Trigonal Ga2GeTe from first principles

This crystal was derived from Ga2CTe (R3m; itself made from GaSb by substitution) by replacing C by Ge.

We optimised the atoms and lattice with plane-wave LDA in GPAW, keeping the symmetry. For comparison we relaxed it with the machine-learned potential PET-MAD-S 1.6 and RPBE+D3 (VASP).

Computing times, on virtual CPUs of a shared server
Method | k-points | One run
LDA (GPAW) | 10×10×10 | 2.2 min on 2 CPUs
RPBE+D3 (VASP) | 10×10×10 | not given
r2SCAN (VASP) | 10×10×10 | not given
PET-MAD-S 1.6 | n/a | under 1 s on 1 CPU
One run is the wall time to compute the 4-atom cell from scratch, at fixed geometry with those k-points, plus any analysis of its bands, orbitals and charges, which differs between methods.

The density of states is a broadened average over interpolated bands, and can be 20% or more from the value at the Fermi level itself. The orbitals' densities at the program's own Fermi level add up to more than the LDA density of states. Two such values in three are over 10% too low, and some by half.

Property | LDA | PET-MAD-S 1.6 | RPBE+D3
Formation energy (eV/atom) | −0.128 | −0.226 | n/a
Volume per atom (Å³) | 25.49 | 26.42 | 27.33
Bulk modulus (GPa) | n/a | 50 | n/a
Density of states at E_F (states/eV per atom) | 0.08 | n/a | 0.06

It has no band gap in LDA.

At 0 K, PET-MAD-S 1.6 finds no imaginary vibration in a supercell of 16 atoms.

data_Ga2GeTe
_symmetry_space_group_name_H-M 'R3m'
_symmetry_Int_Tables_number 160
_cell_length_a 4.154
_cell_length_b 4.154
_cell_length_c 20.476
_cell_angle_alpha 90
_cell_angle_beta 90
_cell_angle_gamma 120
loop_
_atom_site_label
_atom_site_fract_x
_atom_site_fract_y
_atom_site_fract_z
Ge1 0 0 0.1323
Ga1 0 0 0.0142
Ga2 0 0 0.4836
Te1 0 0 0.6199